Crystal record: Nb6WRh (I4/mmm)

The starting structure is a calculated one from the Alexandria database (agm005750923).

We optimised the atoms and lattice with plane-wave r2SCAN in our DFT code, keeping the symmetry. We then ran the hybrid HSE06 (our DFT code) on the result. For comparison we relaxed it with PBEsol (our DFT code) and the machine-learned potential PET-OMAD-S.

Computing times, on virtual CPUs of a shared AMD EPYC server
Method | k-points | One run
r2SCAN (our DFT code) | 9×9×9 | 82 s on 1 CPU
r2SCAN (VASP) | 9×9×9 | not given
PBEsol (our DFT code) | 9×9×9 | 44 s on 1 CPU
r2SCAN+SOC (our DFT code) | 9×9×9 | 82 s on 2 CPUs
HSE06 (our DFT code) | 9×9×9 | 44 s on 16 CPUs
HSE12 (our DFT code) | 9×9×9 | 51 s on 16 CPUs
PET-OMAD-S | n/a | under 1 s on 1 CPU
One run is the wall time to compute the 8-atom cell from scratch, at fixed geometry with those k-points, plus any analysis of its bands, orbitals and charges, which differs between methods.

HSE06 tends to make a metal's bands too wide and its moments too large, so a GGA is often nearer to measurement. The density of states is a broadened average over interpolated bands, and can be 20% or more from the value at the Fermi level itself.

data_Nb6WRh
_symmetry_space_group_name_H-M 'I4/mmm'
_symmetry_Int_Tables_number 139
_cell_length_a 4.583
_cell_length_b 4.583
_cell_length_c 13.071
_cell_angle_alpha 90
_cell_angle_beta 90
_cell_angle_gamma 90
loop_
_atom_site_label
_atom_site_fract_x
_atom_site_fract_y
_atom_site_fract_z
Nb1 0 0 0.2474
Nb2 0 0.5 0.1228
Rh1 0 0 0.5
W1 0 0 0

Formation energy (eV/atom): r2SCAN gives −0.141, PBEsol gives −0.129, PET-OMAD-S gives −0.102
Volume per atom (Å³): r2SCAN gives 17.16, PBEsol gives 16.75, PET-OMAD-S gives 16.79
Bulk modulus (GPa): PBEsol gives 214, PET-OMAD-S gives 179
Density of states at E_F (states/eV per atom): r2SCAN gives 0.68, HSE06 gives 0.51, PBEsol gives 0.74
Shear modulus (GPa): PBEsol gives 78, PET-OMAD-S gives 53
Debye temperature from elasticity (K): PBEsol gives 356, PET-OMAD-S gives 296
Highest phonon at Γ (cm⁻¹): PBEsol gives 245, PET-OMAD-S gives 221

It has no band gap in r2SCAN, and the states at the Fermi level are mainly Nb d. It has none in HSE06 or HSE12 either.

At 0 K, PBEsol finds no imaginary vibration at the zone centre.